Relaxed structures from a DFT study of Zr on In's site in InAs (F-43m)

They can include metastable forms, forms that only their symmetry keeps from distorting, and reference structures, such as a clean host or a free molecule. Many lattices were held, and may come from another functional.

A supercell with the defect (32 As, 31 In and 1 Zr atoms, charge +1), relaxed in r2SCAN:
64
Lattice="0 12.2627 0 -12.2627 0 0 0 0 12.2627" pbc="T T T"
In -3.08 3.078 0.016
In -6.131 6.129 0
In -0.001 6.129 0
In -9.183 9.181 0.016
In -6.132 12.261 0
Zr 0 12.261 0
As -10.749 1.512 1.513
As -4.603 1.53 1.531
As -7.664 4.597 1.537
As -1.532 4.601 1.531
As -10.732 7.658 1.531
As -4.598 7.663 1.536
As -7.66 10.73 1.531
As -1.513 10.748 1.513
In -3.08 0.014 3.079
In -6.129 3.067 3.068
In -0.016 3.078 3.079
In -9.195 6.132 3.068
In -3.067 6.128 3.067
In -12.247 9.181 3.08
In -6.133 9.194 3.067
In -9.183 12.245 3.08
As -7.665 1.535 4.598
As -1.531 1.53 4.603
As -10.726 4.596 4.597
As -4.599 4.599 4.6
As -7.663 7.662 4.599
As -1.536 7.663 4.598
As -10.731 10.73 4.602
As -4.598 10.724 4.597
In -9.194 3.067 6.134
In -3.068 3.066 6.129
In -6.131 6.131 6.131
In 0 6.129 6.131
In -9.195 9.194 6.129
In -3.067 9.194 6.133
In -6.131 12.261 6.131
In 0 12.261 6.131
As -10.731 1.53 7.659
As -4.598 1.535 7.664
As -7.663 4.599 7.663
As -1.536 4.596 7.665
As -10.726 7.663 7.664
As -4.6 7.662 7.663
As -7.665 10.725 7.665
As -1.531 10.73 7.66
In -9.183 0.014 9.183
In -12.246 3.078 9.183
In -6.134 3.066 9.194
In -9.195 6.128 9.195
In -3.068 6.132 9.194
In -6.129 9.194 9.195
In -0.016 9.181 9.182
In -3.08 12.246 9.183
As -7.66 1.53 10.731
As -1.513 1.512 10.749
As -10.731 4.601 10.731
As -4.598 4.596 10.726
As -7.665 7.663 10.726
As -1.531 7.658 10.731
As -10.749 10.747 10.749
As -4.602 10.73 10.731
In -9.182 3.079 12.247
In -3.08 9.181 12.247

A supercell with the defect (108 As, 107 In and 1 Zr atoms, charge +1), relaxed in r2SCAN:
216
Lattice="0 18.3941 0 -18.3941 0 0 0 0 18.3941" pbc="T T T"
In -12.251 0 0
In -6.143 0 0
Zr 0 0 0
In -9.197 3.069 0
In -3.081 3.081 0.018
In -6.131 6.132 0.004
In 0 6.143 0
In -15.325 9.197 0
In -9.197 9.197 0
In -3.069 9.197 0
In -12.262 12.263 0.004
In 0 12.251 0
In -15.313 15.313 0.018
In -9.197 15.325 0
As -16.882 1.512 1.513
As -10.726 1.533 1.534
As -4.607 1.531 1.532
As -13.797 4.597 1.537
As -7.665 4.599 1.534
As -1.532 4.607 1.532
As -16.861 7.668 1.534
As -10.732 7.662 1.532
As -4.599 7.665 1.534
As -13.795 10.729 1.534
As -7.663 10.731 1.532
As -1.534 10.726 1.534
As -16.863 13.787 1.532
As -10.729 13.795 1.534
As -4.597 13.797 1.537
As -13.787 16.862 1.532
As -7.668 16.861 1.534
As -1.513 16.882 1.513
In -9.197 0 3.069
In -3.081 0.018 3.081
In -12.258 3.064 3.064
In -6.137 3.071 3.071
In -0.018 3.081 3.081
In -15.33 6.136 3.064
In -9.198 6.133 3.067
In -3.071 6.137 3.071
In -12.261 9.196 3.067
In -6.133 9.198 3.067
In 0 9.197 3.069
In -15.323 12.257 3.071
In -9.196 12.261 3.067
In -3.064 12.258 3.064
In -18.376 15.313 3.081
In -12.257 15.324 3.071
In -6.136 15.33 3.064
In -15.313 18.376 3.081
As -13.797 1.536 4.597
As -7.665 1.533 4.599
As -1.532 1.531 4.607
As -16.858 4.597 4.597
As -10.731 4.598 4.598
As -4.6 4.599 4.6
As -13.796 7.663 4.598
As -7.665 7.665 4.599
As -1.533 7.665 4.599
As -16.861 10.729 4.599
As -10.729 10.729 4.599
As -4.598 10.731 4.598
As -13.795 13.794 4.6
As -7.663 13.796 4.598
As -1.537 13.797 4.597
As -16.863 16.862 4.607
As -10.729 16.861 4.599
As -4.597 16.857 4.597
In -6.131 0.004 6.131
In 0 0 6.143
In -15.33 3.064 6.136
In -9.198 3.067 6.133
In -3.071 3.071 6.137
In -12.262 6.132 6.132
In -6.133 6.133 6.133
In -0.004 6.132 6.131
In -15.327 9.196 6.133
In -9.197 9.197 6.133
In -3.067 9.198 6.133
In -18.39 12.263 6.131
In -12.261 12.261 6.133
In -6.132 12.262 6.132
In -15.323 15.324 6.137
In -9.196 15.327 6.133
In -3.064 15.33 6.136
In -12.262 18.39 6.131
As -16.861 1.533 7.668
As -10.732 1.532 7.663
As -4.599 1.533 7.665
As -13.796 4.598 7.663
As -7.665 4.599 7.665
As -1.533 4.599 7.665
As -16.862 7.662 7.663
As -10.73 7.664 7.664
As -4.599 7.665 7.665
As -13.795 10.729 7.665
As -7.664 10.73 7.664
As -1.532 10.731 7.663
As -16.861 13.795 7.665
As -10.729 13.795 7.665
As -4.598 13.796 7.663
As -13.795 16.861 7.665
As -7.663 16.862 7.663
As -1.534 16.861 7.668
In -15.325 0 9.197
In -9.197 0 9.197
In -3.069 0 9.197
In -12.261 3.067 9.196
In -6.133 3.067 9.198
In 0 3.069 9.197
In -15.327 6.133 9.196
In -9.197 6.133 9.197
In -3.067 6.133 9.198
In -12.261 9.197 9.197
In -6.133 9.197 9.197
In 0 9.197 9.197
In -15.327 12.261 9.198
In -9.197 12.261 9.197
In -3.067 12.261 9.196
In -12.261 15.327 9.198
In -6.133 15.327 9.196
In 0 15.325 9.197
As -13.795 1.533 10.729
As -7.663 1.532 10.732
As -1.534 1.533 10.726
As -16.861 4.599 10.729
As -10.729 4.599 10.729
As -4.598 4.598 10.731
As -13.795 7.665 10.729
As -7.664 7.664 10.73
As -1.532 7.662 10.732
As -16.862 10.731 10.732
As -10.73 10.73 10.73
As -4.599 10.729 10.729
As -13.796 13.796 10.731
As -7.665 13.795 10.729
As -1.533 13.795 10.729
As -16.861 16.861 10.726
As -10.732 16.862 10.732
As -4.599 16.861 10.729
In -12.262 0.004 12.262
In 0 0 12.251
In -15.323 3.071 12.257
In -9.196 3.067 12.261
In -3.064 3.064 12.258
In -18.39 6.132 12.262
In -12.261 6.133 12.261
In -6.132 6.132 12.262
In -15.327 9.198 12.261
In -9.197 9.197 12.261
In -3.067 9.196 12.261
In -12.262 12.262 12.262
In -6.133 12.261 12.261
In -0.004 12.263 12.262
In -15.33 15.33 12.258
In -9.198 15.327 12.261
In -3.071 15.324 12.257
In -6.131 18.39 12.262
As -16.863 1.531 13.788
As -10.729 1.533 13.795
As -4.597 1.536 13.797
As -13.795 4.599 13.795
As -7.663 4.598 13.796
As -1.537 4.597 13.797
As -16.861 7.665 13.795
As -10.729 7.665 13.795
As -4.598 7.663 13.796
As -13.796 10.731 13.796
As -7.665 10.729 13.795
As -1.533 10.729 13.795
As -16.858 13.797 13.797
As -10.731 13.796 13.796
As -4.6 13.794 13.795
As -13.797 16.857 13.797
As -7.665 16.861 13.795
As -1.532 16.862 13.788
In -15.313 0.018 15.313
In -9.197 0 15.325
In -18.376 3.081 15.313
In -12.257 3.071 15.323
In -6.136 3.064 15.33
In -15.323 6.137 15.323
In -9.196 6.133 15.327
In -3.064 6.136 15.33
In -12.261 9.198 15.327
In -6.133 9.196 15.327
In 0 9.197 15.325
In -15.33 12.258 15.33
In -9.198 12.261 15.327
In -3.071 12.257 15.323
In -12.258 15.33 15.33
In -6.137 15.324 15.323
In -0.018 15.313 15.313
In -3.081 18.376 15.313
As -13.787 1.531 16.863
As -7.668 1.533 16.861
As -1.513 1.512 16.882
As -16.863 4.607 16.863
As -10.729 4.599 16.861
As -4.597 4.597 16.858
As -13.795 7.665 16.861
As -7.663 7.662 16.862
As -1.534 7.668 16.861
As -16.861 10.726 16.861
As -10.732 10.731 16.862
As -4.599 10.729 16.861
As -13.797 13.797 16.858
As -7.665 13.795 16.861
As -1.532 13.787 16.863
As -16.882 16.882 16.882
As -10.726 16.861 16.861
As -4.607 16.862 16.863
In -15.313 3.081 18.376
In -12.262 6.132 18.39
In -6.131 12.263 18.39
In -3.081 15.313 18.376

A supercell with the defect (32 As, 31 In and 1 Zr atoms, charge +1), relaxed in HSE06 with r2SCAN's correction to the forces for the k-mesh:
64
Lattice="0 12.2189 0 -12.2189 0 0 0 0 12.2189" pbc="T T T"
In -6.111 -0.001 0.001
Zr -0.001 -0.001 0
In -3.071 3.068 0.019
In -6.11 6.108 0
In -0.002 6.107 0.001
In -9.15 9.147 0.02
As -10.706 1.513 1.511
As -4.587 1.526 1.526
As -7.636 4.582 1.53
As -1.526 4.587 1.526
As -10.693 7.631 1.526
As -4.581 7.638 1.53
As -7.631 10.693 1.526
As -1.512 10.706 1.512
In -3.071 0.017 3.071
In -6.108 3.058 3.059
In -0.019 3.068 3.071
In -9.162 6.11 3.058
In -3.058 6.107 3.058
In -12.201 9.147 3.071
In -6.111 9.161 3.057
In -9.149 12.2 3.071
As -7.636 1.531 4.581
As -1.526 1.526 4.587
As -10.687 4.581 4.581
As -4.582 4.585 4.583
As -7.635 7.637 4.582
As -1.53 7.638 4.581
As -10.692 10.693 4.587
As -4.581 10.688 4.58
In -0.001 -0.001 6.11
In -9.161 3.057 6.112
In -3.058 3.057 6.109
In -6.11 6.11 6.11
In -0.001 6.108 6.11
In -9.163 9.161 6.109
In -3.058 9.161 6.111
In -6.11 12.218 6.109
As -10.692 1.527 7.631
As -4.581 1.531 7.637
As -7.635 4.585 7.635
As -1.53 4.582 7.637
As -10.688 7.638 7.637
As -4.583 7.637 7.635
As -7.637 10.689 7.637
As -1.526 10.693 7.631
In -9.149 0.018 9.149
In -12.201 3.07 9.149
In -0.019 9.147 9.15
In -3.071 12.2 9.149
In -6.112 3.057 9.161
In -9.163 6.108 9.163
In -3.059 6.111 9.161
In -6.109 9.161 9.163
As -7.631 1.527 10.692
As -1.511 1.513 10.706
As -10.692 4.588 10.692
As -4.581 4.582 10.687
As -7.637 7.638 10.688
As -1.526 7.631 10.692
As -10.706 10.708 10.706
As -4.586 10.693 10.692
In -9.149 3.07 12.201
In -3.071 9.148 12.201

A supercell with the defect (32 As, 31 In and 1 Zr atoms, charge +1), relaxed in PBEsol with r2SCAN's correction to the forces for the k-mesh:
64
Lattice="0 12.2452 0 -12.2452 0 0 0 0 12.2452" pbc="T T T"
In -6.124 0.001 0
In -3.073 3.071 0.016
In -6.12 6.123 0
In 0 6.123 -0.001
In -9.173 9.172 0.017
As -10.737 1.507 1.507
As -4.595 1.528 1.529
As -7.652 4.592 1.533
As -1.527 4.598 1.527
As -10.717 7.65 1.529
As -4.589 7.655 1.535
As -7.648 10.717 1.528
As -1.499 10.745 1.5
In -3.073 0.011 3.073
In -6.12 3.062 3.064
In -0.017 3.071 3.072
In -9.184 6.123 3.062
In -3.064 6.117 3.065
In -12.233 9.171 3.074
In -6.128 9.18 3.065
In -9.172 12.229 3.073
As -7.654 1.535 4.591
As -1.529 1.528 4.595
As -10.711 4.59 4.59
As -4.593 4.592 4.594
As -7.655 7.651 4.593
As -1.535 7.654 4.591
As -10.717 10.717 4.595
As -4.59 10.71 4.59
In -6.123 -0.001 6.122
In 0 0.001 6.123
In -9.182 3.063 6.126
In -3.063 3.061 6.121
In -6.124 6.122 6.123
In 0 6.121 6.123
In -9.185 9.182 6.121
In -3.065 9.18 6.127
As -10.715 1.53 7.649
As -1.528 10.718 7.647
As -4.591 1.534 7.654
As -7.652 4.595 7.652
As -1.534 4.591 7.654
As -10.712 7.655 7.654
As -4.594 7.652 7.654
As -7.653 10.711 7.653
In -9.173 0.012 9.172
In -12.232 3.072 9.173
In -6.126 3.063 9.182
In -9.184 6.121 9.184
In -3.063 6.124 9.183
In -6.122 9.183 9.185
In -0.017 9.172 9.172
In -3.074 12.228 9.172
As -7.649 1.53 10.715
As -1.508 1.506 10.738
As -10.716 4.596 10.716
As -4.59 4.591 10.71
As -7.654 7.655 10.712
As -1.529 7.65 10.716
As -10.738 10.737 10.738
As -4.596 10.717 10.717
Zr -12.241 0.003 12.242
In -9.172 3.073 12.232
In -3.073 9.172 12.232
